Relaxed structures: NiTeO

The amount of N in NiTeO was varied, by putting it in place of one O atom in cells of 24 and 12 atoms. In each cell the atoms and the lattice relaxed.

NiTeO (P4/nmm), relaxed in r2SCAN (our DFT code):
{"group": "P4/nmm", "origin": 2, "cell": {"a": 3.746, "c": 7.65}, "sites": [["Ni", "2c", 0.25, 0.25, 0.9428], ["O", "2a", 0.25, 0.75, 0], ["Te", "2c", 0.25, 0.25, 0.6054]]}

NiTeO (P4/nmm), relaxed in PBEsol (our DFT code):
{"group": "P4/nmm", "origin": 2, "cell": {"a": 3.729, "c": 7.539}, "sites": [["Ni", "2c", 0.25, 0.25, 0.9368], ["O", "2a", 0.25, 0.75, 0], ["Te", "2c", 0.25, 0.25, 0.6044]]}

NiTeO (P4/nmm), relaxed in r2SCAN+SOC (our DFT code):
{"group": "P4/nmm", "origin": 2, "cell": {"a": 3.748, "c": 7.66}, "sites": [["Ni", "2c", 0.25, 0.25, 0.9431], ["O", "2a", 0.25, 0.75, 0], ["Te", "2c", 0.25, 0.25, 0.6056]]}

NiTeO (P4/nmm), relaxed in HSE06 (our DFT code) (doubtful: it relaxed to a cell whose proportions differ from the given one's by over 8%):
{"group": "P4/nmm", "origin": 2, "cell": {"a": 3.803, "c": 8.805}, "sites": [["Ni", "2c", 0.25, 0.25, 0.9735], ["O", "2a", 0.25, 0.75, 0], ["Te", "2c", 0.25, 0.25, 0.5583]]}

NiTeO (P4/nmm), relaxed in rev-vdW-DF2 (CP2K):
{"group": "P4/nmm", "origin": 2, "cell": {"a": 3.774, "c": 7.713}, "sites": [["Ni", "2c", 0.25, 0.25, 0.9416], ["O", "2a", 0.25, 0.75, 0], ["Te", "2c", 0.25, 0.25, 0.6079]]}

N substituting for O in NiTeO (P4/nmm), 12.5% N, relaxed in r2SCAN (our DFT code):
{"group": "I-4m2", "cell": {"a": 7.52, "c": 15.077}, "sites": [["N", "2a", 0, 0, 0], ["Ni", "8i", 0, 0.239, 0.9715], ["Ni", "8i", 0, 0.2526, 0.474], ["O", "2b", 0, 0, 0.5], ["O", "4f", 0, 0.5, 0.5031], ["O", "8g", 0.2486, 0.2486, 0.5], ["Te", "8i", 0, 0.2489, 0.7988], ["Te", "8i", 0, 0.2525, 0.3013]]}

N substituting for O in NiTeO (P4/nmm), 12.5% N, relaxed in PBEsol (our DFT code):
{"group": "I-4m2", "cell": {"a": 7.419, "c": 15.235}, "sites": [["N", "2a", 0, 0, 0], ["Ni", "8i", 0, 0.239, 0.9698], ["Ni", "8i", 0, 0.2514, 0.4691], ["O", "2b", 0, 0, 0.5], ["O", "4f", 0, 0.5, 0.5007], ["O", "8g", 0.2477, 0.2477, 0.5], ["Te", "8i", 0, 0.25, 0.8049], ["Te", "8i", 0, 0.2501, 0.3044]]}

N substituting for O in NiTeO (P4/nmm), 12.5% N, relaxed in r2SCAN+SOC (our DFT code):
{"group": "I-4m2", "cell": {"a": 7.51, "c": 15.161}, "sites": [["N", "2a", 0, 0, 0], ["Ni", "8i", 0, 0.2392, 0.9716], ["Ni", "8i", 0, 0.2526, 0.4739], ["O", "2b", 0, 0, 0.5], ["O", "4f", 0, 0.5, 0.5029], ["O", "8g", 0.2486, 0.2486, 0.5], ["Te", "8i", 0, 0.2491, 0.8], ["Te", "8i", 0, 0.2523, 0.3021]]}

N substituting for O in NiTeO (P4/nmm), 12.5% N, relaxed in HISS (our DFT code) (doubtful: it relaxed to a cell whose proportions differ from the given one's by over 8%):
{"group": "I-4m2", "cell": {"a": 7.551, "c": 16.352}, "sites": [["N", "2a", 0, 0, 0], ["Ni", "8i", 0, 0.2436, 0.9841], ["Ni", "8i", 0, 0.252, 0.4893], ["O", "2b", 0, 0, 0.5], ["O", "4f", 0, 0.5, 0.5017], ["O", "8g", 0.2486, 0.2486, 0.5], ["Te", "8i", 0, 0.2421, 0.2732], ["Te", "8i", 0, 0.2603, 0.7934]]}

N substituting for O in NiTeO (P4/nmm), 12.5% N, relaxed in rev-vdW-DF2 (CP2K):
{"group": "I-4m2", "cell": {"a": 7.502, "c": 15.594}, "sites": [["N", "2a", 0, 0, 0], ["Ni", "8i", 0, 0.2389, 0.971], ["Ni", "8i", 0, 0.2522, 0.4723], ["O", "2b", 0, 0, 0.5], ["O", "4f", 0, 0.5, 0.5024], ["O", "8g", 0.2481, 0.2481, 0.5], ["Te", "8i", 0, 0.2483, 0.8059], ["Te", "8i", 0, 0.252, 0.3075]]}

N substituting for O in NiTeO (P4/nmm), 25% N, relaxed in r2SCAN (our DFT code):
{"group": "I-42m", "cell": {"a": 5.246, "c": 15.522}, "sites": [["N", "2a", 0, 0, 0], ["Ni", "8i", 0.2432, 0.2432, 0.9725], ["O", "2b", 0, 0, 0.5], ["O", "4c", 0, 0.5, 0], ["Te", "8i", 0.2448, 0.2448, 0.3066]]}

N substituting for O in NiTeO (P4/nmm), 25% N, relaxed in PBEsol (our DFT code):
{"group": "I-42m", "cell": {"a": 5.218, "c": 15.352}, "sites": [["N", "2a", 0, 0, 0], ["Ni", "8i", 0.2419, 0.2419, 0.9702], ["O", "2b", 0, 0, 0.5], ["O", "4c", 0, 0.5, 0], ["Te", "8i", 0.2492, 0.2492, 0.3066]]}

N substituting for O in NiTeO (P4/nmm), 25% N, relaxed in r2SCAN+SOC (our DFT code):
{"group": "I-42m", "cell": {"a": 5.247, "c": 15.553}, "sites": [["N", "2a", 0, 0, 0], ["Ni", "8i", 0.2431, 0.2431, 0.9726], ["O", "2b", 0, 0, 0.5], ["O", "4c", 0, 0.5, 0], ["Te", "8i", 0.2456, 0.2456, 0.3068]]}

N substituting for O in NiTeO (P4/nmm), 25% N, relaxed in HISS (our DFT code) (doubtful: this method may have relaxed the cell to another structure than the given one):
{"group": "I-42m", "cell": {"a": 5.338, "c": 15.973}, "sites": [["N", "2a", 0, 0, 0], ["Ni", "8i", 0.2466, 0.2466, 0.9876], ["O", "2b", 0, 0, 0.5], ["O", "4c", 0, 0.5, 0], ["Te", "8i", 0.2477, 0.2477, 0.7851]]}

N substituting for O in NiTeO (P4/nmm), 25% N, relaxed in HSE06 (our DFT code) (doubtful: this method may have relaxed the cell to another structure than the given one):
{"group": "I-42m", "cell": {"a": 5.317, "c": 15.573}, "sites": [["N", "2a", 0, 0, 0], ["Ni", "8i", 0.2456, 0.2456, 0.9812], ["O", "2b", 0, 0, 0.5], ["O", "4c", 0, 0.5, 0], ["Te", "8i", 0.2498, 0.2498, 0.7903]]}

N substituting for O in NiTeO (P4/nmm), 25% N, relaxed in rev-vdW-DF2 (CP2K):
{"group": "I-42m", "cell": {"a": 5.286, "c": 15.65}, "sites": [["N", "2a", 0, 0, 0], ["Ni", "8i", 0.2423, 0.2423, 0.9729], ["O", "2b", 0, 0, 0.5], ["O", "4c", 0, 0.5, 0], ["Te", "8i", 0.2464, 0.2464, 0.3081]]}
